Relaxed structures: MoSi3C4

Shear strain was applied to MoSi3C4 between [11-20] and [1-100]. The strain is the decrease of the right angle between them, in hundredths of a radian. Indices refer to the conventional cell of the ordered crystal (P3m1). Only the atoms relaxed in the strained cells.

MoSi3C4 (P3m1), +2.25% shear strain between [11-20] and [1-100], relaxed in r2SCAN (VASP):
8
Lattice="1.5793 2.7005 0 1.5189 -2.6656 0 0 0 -10.5905" pbc="T T T"
C 3.078 0.028 -10.51
Si 3.094 0.03 -8.596
C 1.547 -0.881 -8
Si 1.544 -0.878 -6.077
C 3.092 0.035 -5.485
Mo 0.043 0.015 -3.363
C 1.562 0.921 -2.429
Si 1.53 0.905 -0.529

MoSi3C4 (P3m1), +2.25% shear strain between [11-20] and [1-100], relaxed in PBEsol (VASP):
8
Lattice="1.5745 2.6923 0 1.5143 -2.6575 0 0 0 -10.598" pbc="T T T"
C 3.06 0.025 -10.514
Si 3.078 0.028 -8.603
C 1.537 -0.88 -8
Si 1.538 -0.876 -6.08
C 3.08 0.034 -5.477
Mo 0.061 0.019 -3.38
C 1.574 0.923 -2.435
Si 1.516 0.9 -0.532

MoSi3C4 (P3m1), +4.5% shear strain between [11-20] and [1-100], relaxed in r2SCAN (VASP):
8
Lattice="1.6094 2.7179 0 1.4887 -2.6482 0 0 0 -10.5905" pbc="T T T"
C 3.067 0.06 -10.508
Si 1.606 2.711 -8.597
C 1.55 -0.867 -7.999
Si 1.541 -0.862 -6.078
C 3.087 0.07 -5.485
Mo 0.067 0.022 -3.366
C 1.564 0.943 -2.427
Si 1.52 0.92 -0.529

MoSi3C4 (P3m1), +6.75% shear strain between [11-20] and [1-100], relaxed in r2SCAN (VASP):
8
Lattice="1.6396 2.7353 0 1.4585 -2.6308 0 0 0 -10.5905" pbc="T T T"
C 3.055 0.091 -10.506
Si 1.636 2.724 -8.598
C 1.55 -0.854 -7.999
Si 1.535 -0.847 -6.079
C 3.08 0.104 -5.484
Mo 0.098 0.032 -3.37
C 1.571 0.969 -2.425
Si 1.508 0.935 -0.528

MoSi3C4 (P3m1), +6.75% shear strain between [11-20] and [1-100], relaxed in PBEsol (VASP):
8
Lattice="1.6346 2.727 0 1.4541 -2.6228 0 0 0 -10.598" pbc="T T T"
C 3.039 0.089 -10.511
Si 3.079 0.091 -8.604
C 1.544 -0.854 -7.999
Si 1.531 -0.844 -6.081
C 3.067 0.103 -5.476
Mo 0.108 0.035 -3.384
C 1.584 0.972 -2.433
Si 1.493 0.929 -0.533
